Relaxed structures: Mg2PbSi

In Mg2PbSi, every Mg atom was replaced by Li or Ag. Each began in the structure of Mg2PbSi, and the atoms and the lattice relaxed within its symmetry.

Li2PbSi (P63/mmc), held on the lattice of Mg2PbSi, relaxed in PBEsol:
{"group": "P6_3/mmc", "cell": {"a": 4.958, "c": 9.169}, "sites": [["Li", "4f", "1/3", "2/3", 0.5885], ["Pb", "2c", "1/3", "2/3", 0.25], ["Si", "2b", 0, 0, 0.25]]}
